Orthorhombic GeSi6C7 from first principles

GeSi6C7 was modelled from SnSi6C7 (Imm2; itself made from SiC by substitution) by replacing Sn by Ge.

Structure relaxed by HSE06 in the program VASP. Also run on that structure: TASK (VASP). Relaxed separately: r2SCAN (VASP) and the machine-learned potential PET-OMat-S.

Computing times, on virtual CPUs of a shared Intel Xeon server
Method | k-points | One run
HSE06 (VASP) | 4×4×4 | 8.4 min on 16 CPUs
r2SCAN (VASP) | 8×8×8 | 3.1 min on 2 CPUs
TASK (VASP) | 8×8×8 | 3.3 min on 2 CPUs
G0W0@PBEsol (VASP) | 4×4×4 | 32 min on 16 CPUs
PET-OMat-S | n/a | under 1 s on 1 CPU
One run is the wall time to compute the 14-atom cell from scratch, at fixed geometry with those k-points, plus any analysis of its bands, orbitals and charges, which differs between methods. Semilocal runs correct the energies, forces and stresses of HSE06 (VASP) for a coarse k-mesh, and a single run's time leaves them out.

The formation energy's elemental references include diamond-cubic C. TASK is a meta-GGA for band gaps, whose exchange depends strongly on the kinetic energy density, with LDA correlation. The HSE06 k-mesh is coarse, which can put its gap about 0.1 eV off.

data_GeSi6C7
_symmetry_space_group_name_H-M 'Imm2'
_symmetry_Int_Tables_number 44
_cell_length_a 3.094
_cell_length_b 21.668
_cell_length_c 4.376
_cell_angle_alpha 90
_cell_angle_beta 90
_cell_angle_gamma 90
loop_
_atom_site_label
_atom_site_fract_x
_atom_site_fract_y
_atom_site_fract_z
C1 0 0.3565 0.0026
C2 0 0.0745 0.005
C3 0.5 0 0.4796
C4 0 0.2149 0.0024
Si1 0 0.1442 0.751
Si2 0 0.427 0.7491
Si3 0 0.2856 0.7515
Ge1 0 0 0.7474

Si has 4 C at 1.88 to 1.89 Å; Ge has 4 C at 1.94 to 1.97 Å.

At 0 K, PET-OMat-S finds no imaginary vibration in a supercell of 56 atoms.

Property | Method and value
Band gap (eV) | HSE06 gives 2.15, r2SCAN gives 1.63, TASK gives 1.87
Formation energy (eV/atom) | HSE06 gives −0.214, r2SCAN gives −0.261, PET-OMat-S gives −0.173
Volume per atom (Å³) | HSE06 gives 10.48, r2SCAN gives 10.54, PET-OMat-S gives 10.71
Bulk modulus (GPa) | PET-OMat-S gives 201
Harmonic-mean hole mass (m_e) | r2SCAN gives 0.50

In HSE06 the gap is nearly direct; the valence edge is mainly C p; the conduction edge is mainly C s and Si p.

A sample of this composition has been made, with a cell that fits F-43m (Chiu et al., 1995).